Relaxed structures: BiSbSeTe2

In a sheet of BiSbSeTe2, one Sb atom in 7 was replaced by P, Ge or Sn. All runs used one cell of 35 atoms, in which the atoms and the in-plane lattice relaxed.

A sheet of BiSbSeTe2, relaxed in r2SCAN:
35
Lattice="10.6691 -3.6959 0 -2.1338 11.0877 0 0 0 20.2368" pbc="T T F"
Te 6.401 -1.232 6.544
Te 0 2.464 6.544
Te 4.268 2.464 6.544
Te 8.535 2.464 6.544
Te 2.134 6.16 6.544
Te 6.401 6.16 6.544
Te 0 9.856 6.544
Bi 0 0 8.319
Bi 4.268 0 8.319
Bi 8.535 0 8.319
Bi 2.134 3.696 8.319
Bi 6.401 3.696 8.319
Bi 0 7.392 8.319
Bi 4.268 7.392 8.319
Se 8.535 -2.464 10.207
Se 2.134 1.232 10.207
Se 6.401 1.232 10.207
Se 0 4.928 10.207
Se 4.268 4.928 10.207
Se 8.535 4.928 10.207
Se 2.134 8.624 10.207
Sb 6.401 -1.232 11.993
Sb 0 2.464 11.993
Sb 4.268 2.464 11.993
Sb 8.535 2.464 11.993
Sb 2.134 6.16 11.993
Sb 6.401 6.16 11.993
Sb 0 9.856 11.993
Te 0 0 13.69
Te 4.268 0 13.69
Te 8.535 0 13.69
Te 2.134 3.696 13.69
Te 6.401 3.696 13.69
Te 0 7.392 13.69
Te 4.268 7.392 13.69

P substituting for Sb in a sheet of BiSbSeTe2, 1 in 7, relaxed in r2SCAN:
35
Lattice="10.6326 -3.6832 0 -2.1265 11.0497 0 0 0 20.2368" pbc="T T F"
Te 6.402 -1.228 6.523
Te 8.499 2.438 6.542
Te 4.241 2.47 6.542
Te 2.115 6.119 6.523
Te 6.398 6.142 6.542
Te -0.011 9.841 6.523
Te 0 2.455 6.561
Bi 0.027 -0.001 8.324
Bi 4.215 0.022 8.318
Bi 8.492 -0.022 8.324
Bi 2.114 3.707 8.324
Bi 6.38 3.683 8.314
Bi 0 7.322 8.318
Bi 4.291 7.388 8.318
Se 8.455 -2.487 10.187
Se 2.18 1.199 10.187
Se 6.347 1.236 10.229
Se 4.276 4.935 10.229
Se 8.515 4.879 10.229
Se -0.002 4.971 10.187
Se 2.127 8.594 10.252
Sb 6.435 -1.308 11.956
Sb 4.275 2.396 11.957
Sb 8.547 2.504 11.957
Sb 2.029 6.131 11.956
Sb 6.317 6.15 11.957
Sb 0.042 9.91 11.956
P 0 2.455 12.356
Te 8.698 -0.119 13.647
Te 0.007 0.226 13.647
Te 1.927 3.576 13.647
Te 4.298 -0.003 13.685
Te 6.38 3.683 13.689
Te 4.228 7.329 13.685
Te -0.02 7.407 13.685

P substituting for Sb in a sheet of BiSbSeTe2, 1 in 7, relaxed in PBEsol:
35
Lattice="10.4821 -3.6311 0 -2.0964 10.8933 0 0 0 20.2368" pbc="T T F"
Te 6.278 -1.198 6.568
Te 0 2.421 6.558
Te 4.184 2.421 6.558
Te 8.39 2.412 6.558
Te 2.113 6.056 6.568
Te 6.295 6.06 6.558
Te -0.005 9.667 6.568
Bi 6.289 3.631 8.342
Bi 0.01 0.005 8.361
Bi 4.161 0.017 8.37
Bi 8.385 -0.011 8.361
Bi 2.087 3.637 8.361
Bi 0.002 7.226 8.37
Bi 4.223 7.282 8.37
Se 8.418 -2.412 10.241
Se 2.073 1.233 10.241
Se 6.278 1.208 10.229
Se -0.008 4.809 10.241
Se 8.393 4.833 10.229
Se 4.197 4.853 10.229
Se 2.096 8.473 10.239
Sb 6.331 -1.257 11.948
Sb 2.035 6.039 11.948
Sb 0.02 9.742 11.948
Sb 4.186 2.391 11.952
Sb 8.415 2.43 11.952
Sb 6.267 6.072 11.952
P 0 2.421 12.073
Te 8.615 -0.132 13.555
Te 0 0.265 13.555
Te 1.867 3.498 13.555
Te 4.232 -0.002 13.679
Te 6.289 3.631 13.684
Te 4.172 7.229 13.679
Te -0.018 7.297 13.679

Ge substituting for Sb in a sheet of BiSbSeTe2, 1 in 7, spin-polarized, relaxed in r2SCAN:
35
Lattice="10.6131 -3.6765 0 -2.1226 11.0294 0 0 0 20.2368" pbc="T T F"
Te 6.374 -1.22 6.529
Te 8.495 2.443 6.536
Te 0 2.451 6.548
Te 4.236 2.451 6.536
Te 2.124 6.119 6.529
Te 6.373 6.136 6.536
Te -0.008 9.807 6.529
Bi 0.006 0.007 8.34
Bi 4.223 0.002 8.315
Bi 8.494 -0.009 8.34
Bi 2.113 3.678 8.34
Bi 6.368 3.676 8.302
Bi 0.009 7.332 8.315
Bi 4.258 7.371 8.315
Se 8.506 -2.44 10.201
Se 2.105 1.233 10.201
Se 6.353 1.231 10.221
Se 0.002 4.883 10.201
Se 4.257 4.912 10.221
Se 8.493 4.887 10.221
Se 2.123 8.578 10.225
Sb 6.395 -1.236 11.999
Sb 8.5 2.429 11.993
Sb 4.221 2.454 11.993
Sb 2.1 6.109 11.999
Sb 6.382 6.147 11.993
Sb -0.005 9.833 11.999
Ge 0 2.451 12.088
Te 8.569 -0.049 13.643
Te 0.003 0.092 13.643
Te 2.041 3.633 13.643
Te 4.263 0.002 13.698
Te 6.368 3.676 13.689
Te 4.238 7.337 13.698
Te -0.01 7.367 13.698

Ge substituting for Sb in a sheet of BiSbSeTe2, 1 in 7, spin-polarized, relaxed in PBEsol:
35
Lattice="10.4721 -3.6276 0 -2.0944 10.8829 0 0 0 20.2368" pbc="T T F"
Te 6.281 -1.201 6.546
Te 4.18 2.414 6.549
Te 8.386 2.413 6.549
Te 2.103 6.043 6.546
Te 6.284 6.056 6.549
Te -0.007 9.668 6.546
Te 0 2.418 6.555
Bi 4.167 0 8.35
Bi 6.283 3.628 8.331
Bi 0.011 7.236 8.35
Bi 4.2 7.274 8.35
Bi 0.002 0.004 8.361
Bi 8.38 -0.004 8.361
Bi 2.09 3.628 8.361
Se 8.409 -2.399 10.216
Se 2.062 1.227 10.216
Se 6.27 1.214 10.223
Se 0.001 4.8 10.216
Se 4.2 4.846 10.223
Se 8.38 4.823 10.223
Se 2.094 8.465 10.226
Sb 6.312 -1.214 11.983
Ge 0 2.418 11.974
Sb 4.159 2.427 11.976
Sb 8.385 2.388 11.976
Sb 2.076 6.024 11.983
Sb 6.306 6.067 11.976
Sb -0.01 9.701 11.983
Te 8.474 -0.059 13.615
Te 0.003 0.113 13.615
Te 1.996 3.574 13.615
Te 4.204 0.003 13.686
Te 6.283 3.628 13.677
Te 4.184 7.241 13.686
Te -0.01 7.267 13.686

Sn substituting for Sb in a sheet of BiSbSeTe2, 1 in 7, spin-polarized, relaxed in r2SCAN:
35
Lattice="10.6663 -3.6949 0 -2.1333 11.0848 0 0 0 20.2368" pbc="T T F"
Te 0 2.463 6.533
Te 4.267 2.456 6.542
Te 8.539 2.467 6.542
Te 6.394 6.162 6.542
Te 6.39 -1.23 6.55
Te 2.14 6.166 6.55
Te 0.003 9.844 6.55
Bi 10.658 -3.69 8.32
Bi 4.27 -0.007 8.323
Bi 8.541 0.005 8.32
Bi 2.133 3.685 8.32
Bi 6.4 3.695 8.314
Bi 0.004 7.396 8.323
Bi 4.259 7.391 8.323
Se 8.587 -2.433 10.217
Se 6.405 1.234 10.201
Se 2.08 1.263 10.217
Se 0 4.865 10.217
Se 4.266 4.921 10.201
Se 8.529 4.93 10.201
Se 2.133 8.621 10.193
Sn 0 2.463 11.937
Sb 6.391 -1.206 12.008
Sb 8.521 2.443 12.003
Sb 4.255 2.484 12.003
Sb 2.16 6.153 12.008
Sb 6.423 6.157 12.003
Sb -0.018 9.833 12.008
Te 4.256 0.002 13.692
Te 8.505 0.012 13.682
Te 2.158 3.713 13.682
Te 6.4 3.695 13.686
Te 0.003 7.38 13.692
Te 4.273 7.398 13.692
Te 8.536 7.36 13.682

Sn substituting for Sb in a sheet of BiSbSeTe2, 1 in 7, spin-polarized, relaxed in PBEsol:
35
Lattice="10.527 -3.6466 0 -2.1054 10.9399 0 0 0 20.2368" pbc="T T F"
Te 6.313 -1.213 6.559
Te 0 2.431 6.554
Te 4.207 2.427 6.556
Te 8.427 2.43 6.556
Te 2.109 6.079 6.559
Te 6.314 6.083 6.556
Te -0.001 9.72 6.559
Bi 10.525 -3.644 8.348
Bi 4.206 -0.002 8.349
Bi 8.424 0.001 8.348
Bi 2.105 3.644 8.348
Bi 6.316 3.647 8.34
Bi 0.004 7.29 8.349
Bi 4.212 7.298 8.349
Se 8.451 -2.412 10.214
Se 2.074 1.231 10.214
Se 6.313 1.221 10.207
Se 0.002 4.827 10.214
Se 4.217 4.862 10.207
Se 8.419 4.857 10.207
Se 2.105 8.509 10.207
Sb 6.313 -1.201 11.974
Sn 0 2.431 11.957
Sb 4.204 2.443 11.97
Sb 8.415 2.419 11.97
Sb 2.12 6.073 11.974
Sb 6.33 6.078 11.97
Sb -0.011 9.714 11.974
Te 4.205 0.001 13.671
Te 8.395 0.012 13.67
Te 6.316 3.647 13.667
Te 2.129 3.663 13.67
Te 0.002 7.288 13.671
Te 4.214 7.298 13.671
Te 8.424 7.264 13.67
